Relaxed structures: Pd4In3

In Pd4In3, one In atom in 12 was replaced by Sn or Pb. All runs used one cell of 28 atoms, in which the atoms and the lattice relaxed.

Sn substituting for In in Pd4In3 (R-3), 1 in 12, relaxed in r2SCAN:
28
Lattice="0.0072 7.0581 3.716 6.116 3.5401 -3.7251 -6.1091 3.5279 -3.7255" pbc="T T T"
Pd 0.057 7.097 -4.665
Pd 6.101 3.546 -3.725
In 1.593 5.168 -3.469
In -2.398 6.627 -3.52
In 0.827 9.442 -3.491
Pd -1.018 4.346 -2.953
Pd 2.818 7.567 -2.994
Pd -1.832 9.279 -2.964
Pd 3.291 3.047 -2.639
Pd -5.109 6.192 -2.629
Pd 1.849 11.949 -2.63
Sn -3.654 3.978 -2.1
In 4.494 5.433 -2.09
In -0.821 11.796 -2.082
Pd 0.01 7.045 -1.867
In 3.67 10.126 -1.66
In 0.815 2.36 -1.646
In -4.469 8.691 -1.646
Pd -1.86 2.177 -1.109
Pd 5.156 7.909 -1.107
Pd -3.298 11.099 -1.107
Pd -2.809 6.526 -0.779
Pd 0.964 9.766 -0.765
Pd 1.862 4.872 -0.742
In -0.797 4.701 -0.208
In 2.449 7.537 -0.242
In -1.606 8.911 -0.25
Pd 0.02 7.054 0.935

Sn substituting for In in Pd4In3 (R-3), 1 in 12, relaxed in PBEsol:
28
Lattice="0.008 7.0096 3.6898 6.0748 3.5181 -3.7018 -6.0672 3.5045 -3.7022" pbc="T T T"
Pd 0.059 7.052 -4.635
Pd 6.064 3.522 -3.7
In -2.382 6.58 -3.502
In 0.82 9.384 -3.473
In 1.587 5.135 -3.45
Pd 2.798 7.521 -2.978
Pd -1.007 4.316 -2.932
Pd -1.821 9.217 -2.946
Pd 3.269 3.023 -2.626
Pd -5.077 6.153 -2.613
Pd 1.842 11.87 -2.614
Sn -3.629 3.953 -2.09
In 4.459 5.396 -2.075
In -0.81 11.716 -2.068
Pd 0.01 6.999 -1.857
In 3.644 10.052 -1.656
In 0.806 2.35 -1.637
In -4.432 8.635 -1.637
Pd -1.852 2.156 -1.1
Pd 5.127 7.855 -1.1
Pd -3.275 11.034 -1.104
Pd -2.788 6.474 -0.78
Pd 0.951 9.702 -0.764
Pd 1.854 4.844 -0.738
In -0.788 4.665 -0.206
In 2.435 7.492 -0.243
In -1.602 8.849 -0.247
Pd 0.021 7.006 0.928

Sn substituting for In in Pd4In3 (R-3), 1 in 12, relaxed in HSE06:
28
Lattice="0.0072 7.0648 3.7168 6.119 3.5427 -3.7243 -6.1148 3.5319 -3.7276" pbc="T T T"
Pd 0.058 7.103 -4.666
Pd 6.108 3.551 -3.722
In 1.588 5.173 -3.473
In -2.4 6.637 -3.525
In 0.829 9.448 -3.496
Pd 2.816 7.571 -2.988
Pd -1.832 9.286 -2.959
Pd -1.025 4.355 -2.945
Pd 3.295 3.053 -2.644
Pd -5.104 6.189 -2.637
Pd 1.844 11.966 -2.639
Sn -3.66 3.978 -2.095
In 4.502 5.437 -2.087
In -0.827 11.81 -2.079
Pd 0.009 7.054 -1.868
In 0.815 2.357 -1.65
In -4.477 8.699 -1.655
In 3.672 10.14 -1.661
Pd -1.865 2.183 -1.105
Pd 5.158 7.918 -1.101
Pd -3.306 11.106 -1.095
Pd -2.808 6.534 -0.785
Pd 0.965 9.773 -0.772
Pd 1.858 4.876 -0.749
In -0.8 4.708 -0.204
In 2.448 7.541 -0.237
In -1.606 8.921 -0.246
Pd 0.017 7.06 0.935

Sn substituting for In in Pd4In3 (R-3), 1 in 12, relaxed in HSEsol:
28
Lattice="0.0072 6.9771 3.6785 6.0456 3.5 -3.6882 -6.0409 3.489 -3.691" pbc="T T T"
Pd 0.055 7.018 -4.622
Pd 6.034 3.509 -3.687
In 1.58 5.107 -3.457
In -2.379 6.548 -3.508
In 0.817 9.344 -3.478
Pd -1 4.303 -2.9
Pd 2.774 7.487 -2.94
Pd -1.811 9.162 -2.915
Pd 3.263 3.007 -2.635
Pd -5.055 6.115 -2.629
Pd 1.826 11.83 -2.631
Sn -3.608 3.938 -2.059
In 4.437 5.375 -2.051
In -0.813 11.655 -2.044
Pd 0.008 6.968 -1.852
In 0.802 2.339 -1.65
In -4.409 8.59 -1.655
In 3.619 10.006 -1.663
Pd -1.847 2.143 -1.078
Pd 5.11 7.826 -1.073
Pd -3.271 10.981 -1.071
Pd 1.84 4.83 -0.759
Pd -2.766 6.439 -0.797
Pd 0.941 9.649 -0.781
In -0.787 4.636 -0.187
In 2.428 7.457 -0.218
In -1.599 8.811 -0.229
Pd 0.017 6.971 0.923

Pb substituting for In in Pd4In3 (R-3), 1 in 12, relaxed in r2SCAN:
28
Lattice="-0.0334 7.1102 3.7391 6.1468 3.5383 -3.7611 -6.1064 3.5537 -3.6825" pbc="T T T"
Pd -0.061 7.091 -4.624
Pd 6.088 3.54 -3.761
In 1.615 5.2 -3.488
In 0.839 9.422 -3.465
In -2.442 6.663 -3.44
Pd -0.971 4.385 -2.978
Pd 2.866 7.59 -2.976
Pd -1.822 9.327 -2.942
Pd 3.317 3.083 -2.627
Pd -5.156 6.325 -2.581
Pd 1.826 11.886 -2.609
Pb -3.727 3.974 -2.124
In 4.509 5.468 -2.11
In -0.829 11.857 -2.071
Pd 0.015 7.078 -1.846
In 0.835 2.378 -1.634
In -4.48 8.773 -1.575
In 3.703 10.166 -1.631
Pd -3.301 11.181 -1.178
Pd -1.83 2.188 -1.099
Pd 5.184 7.941 -1.114
Pd 1.857 4.906 -0.753
Pd -2.821 6.613 -0.691
Pd 0.973 9.803 -0.714
In 2.448 7.566 -0.265
In -0.811 4.757 -0.214
In -1.607 8.987 -0.22
Pd 0.022 7.117 0.956

Pb substituting for In in Pd4In3 (R-3), 1 in 12, relaxed in PBEsol:
28
Lattice="-0.0327 7.0572 3.709 6.0997 3.5166 -3.7391 -6.0593 3.5311 -3.6612" pbc="T T T"
Pd -0.053 7.045 -4.601
Pd 6.052 3.519 -3.738
In 1.614 5.166 -3.478
In 0.828 9.366 -3.46
In -2.427 6.61 -3.433
Pd -0.954 4.356 -2.952
Pd 2.839 7.548 -2.957
Pd -1.816 9.258 -2.923
Pd 3.296 3.051 -2.621
Pd -5.125 6.277 -2.574
Pd 1.822 11.815 -2.609
Pb -3.691 3.954 -2.103
In 4.466 5.429 -2.091
In -0.815 11.767 -2.06
Pd 0.012 7.033 -1.839
In 0.826 2.369 -1.632
In -4.438 8.714 -1.58
In 3.671 10.089 -1.635
Pd -3.276 11.113 -1.163
Pd -1.822 2.166 -1.083
Pd 5.152 7.885 -1.108
Pd 1.845 4.877 -0.758
Pd -2.799 6.557 -0.703
Pd 0.955 9.737 -0.729
In 2.432 7.522 -0.26
In -0.803 4.718 -0.21
In -1.607 8.925 -0.216
Pd 0.019 7.067 0.944

Pb substituting for In in Pd4In3 (R-3), 1 in 12, relaxed in HSE06:
28
Lattice="-0.0186 7.103 3.7322 6.1468 3.5477 -3.7545 -6.1154 3.5511 -3.702" pbc="T T T"
Pd -0.046 7.101 -4.641
Pd 6.107 3.55 -3.753
In 1.607 5.204 -3.492
In -2.437 6.664 -3.471
In 0.842 9.434 -3.485
Pd -0.982 4.387 -2.974
Pd 2.86 7.596 -2.969
Pd -1.819 9.321 -2.949
Pd 3.32 3.086 -2.642
Pd -5.155 6.303 -2.613
Pd 1.829 11.907 -2.63
Pb -3.718 3.974 -2.122
In 4.514 5.471 -2.103
In -0.828 11.857 -2.08
Pd 0.018 7.077 -1.858
In 0.834 2.379 -1.647
In -4.483 8.762 -1.605
In 3.708 10.173 -1.648
Pd -3.303 11.173 -1.176
Pd -1.833 2.183 -1.095
Pd 5.186 7.948 -1.106
Pd 1.859 4.906 -0.759
Pd -2.816 6.605 -0.723
Pd 0.98 9.801 -0.739
In 2.455 7.565 -0.255
In -0.809 4.752 -0.212
In -1.6 8.979 -0.231
Pd 0.026 7.111 0.946

Pb substituting for In in Pd4In3 (R-3), 1 in 12, relaxed in HSEsol:
28
Lattice="-0.0217 7.0162 3.6934 6.0685 3.503 -3.7185 -6.0374 3.5101 -3.6626" pbc="T T T"
Pd -0.036 7.019 -4.594
Pd 6.039 3.506 -3.715
In 1.598 5.136 -3.475
In -2.413 6.576 -3.458
In 0.825 9.335 -3.466
Pd -0.958 4.334 -2.924
Pd 2.809 7.512 -2.923
Pd -1.804 9.199 -2.902
Pd 3.286 3.037 -2.636
Pd -5.104 6.22 -2.606
Pd 1.811 11.779 -2.624
Pb -3.661 3.937 -2.081
In 4.443 5.406 -2.064
In -0.816 11.703 -2.042
Pd 0.012 6.995 -1.838
In 0.82 2.36 -1.649
In -4.414 8.652 -1.609
In 3.651 10.04 -1.649
Pd -1.816 2.145 -1.063
Pd 5.133 7.853 -1.081
Pd -3.271 11.049 -1.14
Pd 1.836 4.858 -0.771
Pd 0.95 9.681 -0.753
Pd -2.777 6.511 -0.738
In -0.799 4.683 -0.194
In 2.429 7.483 -0.235
In -1.597 8.87 -0.211
Pd 0.021 7.021 0.938
